Relaxed structures: LiMgP

A uniaxial stress strained LiMgP along [110]. Positive strain is tensile. The atoms and the rest of the lattice relaxed, so that the only stress is the imposed one.

LiMgP (F-43m), -0.5% uniaxial strain along [110], relaxed in PBEsol (VASP):
{"group": "Imm2", "cell": {"a": 4.199, "b": 4.224, "c": 5.974}, "sites": [["Li", "2b", 0, 0.5, 0.2498], ["Mg", "2b", 0, 0.5, 0.7504], ["P", "2a", 0, 0, 0.9998]]}

LiMgP (F-43m), -0.5% uniaxial strain along [110], relaxed in LDA (GPAW):
{"group": "Imm2", "cell": {"a": 4.159, "b": 4.184, "c": 5.918}, "sites": [["Li", "2b", 0, 0.5, 0.7502], ["Mg", "2b", 0, 0.5, 0.2496], ["P", "2a", 0, 0, 0.0002]]}

LiMgP (F-43m), -0.5% uniaxial strain along [110], relaxed in r2SCAN (VASP):
{"group": "Imm2", "cell": {"a": 4.21, "b": 4.235, "c": 5.989}, "sites": [["Li", "2b", 0, 0.5, 0.2499], ["Mg", "2b", 0, 0.5, 0.7504], ["P", "2a", 0, 0, 0.9998]]}

LiMgP (F-43m), +0.5% uniaxial strain along [110], relaxed in PBEsol (VASP):
{"group": "Imm2", "cell": {"a": 4.216, "b": 4.241, "c": 5.963}, "sites": [["Li", "2b", 0, 0.5, 0.2499], ["Mg", "2b", 0, 0.5, 0.7504], ["P", "2a", 0, 0, 0.9998]]}

LiMgP (F-43m), +0.5% uniaxial strain along [110], relaxed in LDA (GPAW):
{"group": "Imm2", "cell": {"a": 4.176, "b": 4.201, "c": 5.906}, "sites": [["Li", "2b", 0, 0.5, 0.2498], ["Mg", "2b", 0, 0.5, 0.7504], ["P", "2a", 0, 0, 0.9998]]}

LiMgP (F-43m), +0.5% uniaxial strain along [110], relaxed in r2SCAN (VASP):
{"group": "Imm2", "cell": {"a": 4.227, "b": 4.252, "c": 5.978}, "sites": [["Li", "2b", 0, 0.5, 0.2499], ["Mg", "2b", 0, 0.5, 0.7503], ["P", "2a", 0, 0, 0.9998]]}

LiMgP (F-43m), +1% uniaxial strain along [110], relaxed in PBEsol (VASP):
{"group": "Imm2", "cell": {"a": 4.212, "b": 4.263, "c": 5.957}, "sites": [["Li", "2b", 0, 0.5, 0.2497], ["Mg", "2b", 0, 0.5, 0.7508], ["P", "2a", 0, 0, 0.9995]]}

LiMgP (F-43m), +1% uniaxial strain along [110], relaxed in LDA (GPAW):
{"group": "Imm2", "cell": {"a": 4.173, "b": 4.222, "c": 5.9}, "sites": [["Li", "2b", 0, 0.5, 0.7503], ["Mg", "2b", 0, 0.5, 0.2492], ["P", "2a", 0, 0, 0.0005]]}

LiMgP (F-43m), +1% uniaxial strain along [110], relaxed in r2SCAN (VASP):
{"group": "Imm2", "cell": {"a": 4.224, "b": 4.273, "c": 5.973}, "sites": [["Li", "2b", 0, 0.5, 0.2498], ["Mg", "2b", 0, 0.5, 0.7506], ["P", "2a", 0, 0, 0.9996]]}

LiMgP (F-43m), +1% uniaxial strain along [110], other dimensions held, relaxed in PBEsol (VASP):
{"group": "Imm2", "cell": {"a": 4.22, "b": 4.263, "c": 5.969}, "sites": [["Li", "2b", 0, 0.5, 0.2498], ["Mg", "2b", 0, 0.5, 0.7506], ["P", "2a", 0, 0, 0.9996]]}

LiMgP (F-43m), +1% uniaxial strain along [110], other dimensions held, relaxed in LDA (GPAW):
{"group": "Imm2", "cell": {"a": 4.18, "b": 4.222, "c": 5.912}, "sites": [["Li", "2b", 0, 0.5, 0.2497], ["Mg", "2b", 0, 0.5, 0.7506], ["P", "2a", 0, 0, 0.9996]]}

LiMgP (F-43m), +1% uniaxial strain along [110], other dimensions held, relaxed in r2SCAN (VASP):
{"group": "Imm2", "cell": {"a": 4.231, "b": 4.273, "c": 5.984}, "sites": [["Li", "2b", 0, 0.5, 0.2498], ["Mg", "2b", 0, 0.5, 0.7505], ["P", "2a", 0, 0, 0.9996]]}
